CdGaAlSTe2Se (P1)

This crystal was built from CdGaAlSSe3 (P1) by replacing 66.7% of the Se by Te in an ordered pattern.

Our DFT code relaxed the cell in r2SCAN, with our DFT code's soft PAW datasets, plane waves to 500 eV, Gaussian smearing of 0.02 eV. That geometry also served for the hybrid HSE06 (our DFT code). A copy was also relaxed with PBEsol (our DFT code).

Computing times, on virtual CPUs of a shared AMD EPYC server
Method | k-points | One run
r2SCAN (our DFT code) | 5×5×5 | 3.5 min on 1 CPU
PBEsol (our DFT code) | 5×5×5 | 97 s on 1 CPU
r2SCAN+D3(BJ) (our DFT code) | 5×5×5 | 74 s on 1 CPU
TM (VASP) | 5×5×5 | not given
HSE06 (our DFT code) | 3×3×3 | 78 s on 1 CPU
One run is the wall time to compute the 7-atom cell from scratch, at fixed geometry with those k-points, plus any analysis of its bands, orbitals and charges, which differs between methods.

Spin-orbit coupling is left out of the properties listed below, though the crystal holds Te. The formation energy's elemental references include the S8 molecule.

The crystal is triclinic (P1). Its primitive cell in extended XYZ format, in Å:
7
Lattice="-5.9346 0.1091 -0.0063 0.1906 -6.1125 0.0023 2.8145 3.0238 5.5441" pbc="T T T"
Al -0.122 -0.04 5.436
S -1.496 -1.281 4.119
Ga -2.978 0.006 2.89
Se 1.321 1.3 4.046
Te -1.37 -4.391 1.535
Te -4.446 -1.667 1.538
Cd -2.925 -2.981 5.48

Al has 1 S at 2.27, 1 Se at 2.41 and 2 Te at 2.63 Å; Cd has 1 S at 2.60, 1 Se at 2.70 and 2 Te at 2.82 Å; Ga has 1 S at 2.32, 1 Se at 2.44 and 2 Te at 2.60 to 2.61 Å.

Property | r2SCAN | HSE06 | PBEsol
Band gap (eV) | 2.00 | 2.36 | 1.46
Formation energy (eV/atom) | −0.714 | n/a | −0.546
Volume per atom (Å³) | 28.70 | n/a | 27.70
Mean static permittivity | 9.8 | n/a | 11.0
Bulk modulus (GPa) | n/a | n/a | 35
Harmonic-mean electron mass (m_e) | 0.215 | n/a | 0.180

In r2SCAN the gap is direct; the valence edge is mainly Te p.

At 0 K, r2SCAN finds no imaginary vibration at the zone centre. Its r2SCAN energy of mixing from CdGaAlSSe3 and CdGaAlSTe3 in the P1 structure is +5 meV/atom.